Relaxed structures: SrCa4Ag5

In SrCa4Ag5, every Ca atom was replaced by Mg, Y or Eu. Each began in the structure of SrCa4Ag5, and the atoms and the lattice relaxed within its symmetry.

SrCa4Ag5 (P4/mmm), relaxed in PBEsol (our DFT code):
{"group": "P4/mmm", "cell": {"a": 3.706, "c": 18.196}, "sites": [["Ag", "1d", 0.5, 0.5, 0.5], ["Ag", "2h", 0.5, 0.5, 0.1137], ["Ag", "2h", 0.5, 0.5, 0.3034], ["Ca", "2g", 0, 0, 0.2069], ["Ca", "2g", 0, 0, 0.402], ["Sr", "1a", 0, 0, 0]]}

SrCa4Ag5 (P4/mmm), relaxed in N12 (VASP):
{"group": "P4/mmm", "cell": {"a": 3.742, "c": 18.396}, "sites": [["Ag", "1d", 0.5, 0.5, 0.5], ["Ag", "2h", 0.5, 0.5, 0.1143], ["Ag", "2h", 0.5, 0.5, 0.3038], ["Ca", "2g", 0, 0, 0.2073], ["Ca", "2g", 0, 0, 0.4022], ["Sr", "1a", 0, 0, 0]]}

SrCa4Ag5 (P4/mmm), relaxed in WC (GPAW):
{"group": "P4/mmm", "cell": {"a": 3.707, "c": 18.217}, "sites": [["Ag", "1d", 0.5, 0.5, 0.5], ["Ag", "2h", 0.5, 0.5, 0.1135], ["Ag", "2h", 0.5, 0.5, 0.3034], ["Ca", "2g", 0, 0, 0.2066], ["Ca", "2g", 0, 0, 0.4021], ["Sr", "1a", 0, 0, 0]]}

SrCa4Ag5 (P4/mmm), relaxed in HSE06 (our DFT code):
{"group": "P4/mmm", "cell": {"a": 3.815, "c": 18.729}, "sites": [["Ag", "1d", 0.5, 0.5, 0.5], ["Ag", "2h", 0.5, 0.5, 0.1133], ["Ag", "2h", 0.5, 0.5, 0.3028], ["Ca", "2g", 0, 0, 0.206], ["Ca", "2g", 0, 0, 0.4018], ["Sr", "1a", 0, 0, 0]]}

SrMg4Ag5 (P4/mmm), relaxed in N12 (VASP):
{"group": "P4/mmm", "cell": {"a": 3.449, "c": 16.801}, "sites": [["Ag", "1d", 0.5, 0.5, 0.5], ["Ag", "2h", 0.5, 0.5, 0.138], ["Ag", "2h", 0.5, 0.5, 0.3175], ["Mg", "2g", 0, 0, 0.2233], ["Mg", "2g", 0, 0, 0.4084], ["Sr", "1a", 0, 0, 0]]}

SrMg4Ag5 (P4/mmm), relaxed in r2SCAN (our DFT code):
{"group": "P4/mmm", "cell": {"a": 3.448, "c": 16.944}, "sites": [["Ag", "1d", 0.5, 0.5, 0.5], ["Ag", "2h", 0.5, 0.5, 0.1363], ["Ag", "2h", 0.5, 0.5, 0.3166], ["Mg", "2g", 0, 0, 0.2225], ["Mg", "2g", 0, 0, 0.4079], ["Sr", "1a", 0, 0, 0]]}

SrMg4Ag5 (P4/mmm), relaxed in HSE06 (our DFT code):
{"group": "P4/mmm", "cell": {"a": 3.485, "c": 17.06}, "sites": [["Ag", "1d", 0.5, 0.5, 0.5], ["Ag", "2h", 0.5, 0.5, 0.1367], ["Ag", "2h", 0.5, 0.5, 0.3168], ["Mg", "2g", 0, 0, 0.2227], ["Mg", "2g", 0, 0, 0.4081], ["Sr", "1a", 0, 0, 0]]}

SrY4Ag5 (P4/mmm), relaxed in N12 (VASP):
{"group": "P4/mmm", "cell": {"a": 3.627, "c": 18.556}, "sites": [["Ag", "1d", 0.5, 0.5, 0.5], ["Ag", "2h", 0.5, 0.5, 0.1189], ["Ag", "2h", 0.5, 0.5, 0.3049], ["Sr", "1a", 0, 0, 0], ["Y", "2g", 0, 0, 0.2081], ["Y", "2g", 0, 0, 0.4031]]}

SrY4Ag5 (P4/mmm), relaxed in WC (GPAW):
{"group": "P4/mmm", "cell": {"a": 3.614, "c": 18.299}, "sites": [["Ag", "1d", 0.5, 0.5, 0.5], ["Ag", "2h", 0.5, 0.5, 0.1195], ["Ag", "2h", 0.5, 0.5, 0.305], ["Sr", "1a", 0, 0, 0], ["Y", "2g", 0, 0, 0.2077], ["Y", "2g", 0, 0, 0.403]]}

SrY4Ag5 (P4/mmm), relaxed in r2SCAN (our DFT code):
{"group": "P4/mmm", "cell": {"a": 3.649, "c": 18.627}, "sites": [["Ag", "1d", 0.5, 0.5, 0.5], ["Ag", "2h", 0.5, 0.5, 0.1191], ["Ag", "2h", 0.5, 0.5, 0.3045], ["Sr", "1a", 0, 0, 0], ["Y", "2g", 0, 0, 0.2072], ["Y", "2g", 0, 0, 0.4028]]}

SrY4Ag5 (P4/mmm), relaxed in HSE06 (our DFT code):
{"group": "P4/mmm", "cell": {"a": 3.669, "c": 18.803}, "sites": [["Ag", "1d", 0.5, 0.5, 0.5], ["Ag", "2h", 0.5, 0.5, 0.1194], ["Ag", "2h", 0.5, 0.5, 0.3049], ["Sr", "1a", 0, 0, 0], ["Y", "2g", 0, 0, 0.2081], ["Y", "2g", 0, 0, 0.4031]]}

SrEu4Ag5 (P4/mmm), spin-polarized, relaxed in r2SCAN (our DFT code):
{"group": "P4/mmm", "cell": {"a": 3.819, "c": 18.953}, "sites": [["Ag", "1d", 0.5, 0.5, 0.5], ["Ag", "2h", 0.5, 0.5, 0.1078], ["Ag", "2h", 0.5, 0.5, 0.3016], ["Eu", "2g", 0, 0, 0.2037], ["Eu", "2g", 0, 0, 0.4011], ["Sr", "1a", 0, 0, 0]]}

SrEu4Ag5 (P4/mmm), spin-polarized, relaxed in HSE06 (our DFT code):
{"group": "P4/mmm", "cell": {"a": 3.92, "c": 19.495}, "sites": [["Ag", "1d", 0.5, 0.5, 0.5], ["Ag", "2h", 0.5, 0.5, 0.1038], ["Ag", "2h", 0.5, 0.5, 0.3012], ["Eu", "2g", 0, 0, 0.2024], ["Eu", "2g", 0, 0, 0.4006], ["Sr", "1a", 0, 0, 0]]}

SrEu4Ag5 (P4/mmm), held on the lattice of SrCa4Ag5, spin-polarized, relaxed in PBEsol (our DFT code):
{"group": "P4/mmm", "cell": {"a": 3.705, "c": 18.196}, "sites": [["Ag", "1d", 0.5, 0.5, 0.5], ["Ag", "2h", 0.5, 0.5, 0.109], ["Ag", "2h", 0.5, 0.5, 0.3022], ["Eu", "2g", 0, 0, 0.2044], ["Eu", "2g", 0, 0, 0.4015], ["Sr", "1a", 0, 0, 0]]}

SrEu4Ag5 (P4/mmm), held on the lattice of SrCa4Ag5, spin-polarized, relaxed in r2SCAN (our DFT code):
{"group": "P4/mmm", "cell": {"a": 3.752, "c": 18.445}, "sites": [["Ag", "1d", 0.5, 0.5, 0.5], ["Ag", "2h", 0.5, 0.5, 0.1072], ["Ag", "2h", 0.5, 0.5, 0.3017], ["Eu", "2g", 0, 0, 0.2035], ["Eu", "2g", 0, 0, 0.4011], ["Sr", "1a", 0, 0, 0]]}

SrEu4Ag5 (P4/mmm), held on the lattice of SrCa4Ag5, spin-polarized, relaxed in HSE06 (our DFT code):
{"group": "P4/mmm", "cell": {"a": 3.815, "c": 18.728}, "sites": [["Ag", "1d", 0.5, 0.5, 0.5], ["Ag", "2h", 0.5, 0.5, 0.1035], ["Ag", "2h", 0.5, 0.5, 0.3012], ["Eu", "2g", 0, 0, 0.2023], ["Eu", "2g", 0, 0, 0.4008], ["Sr", "1a", 0, 0, 0]]}
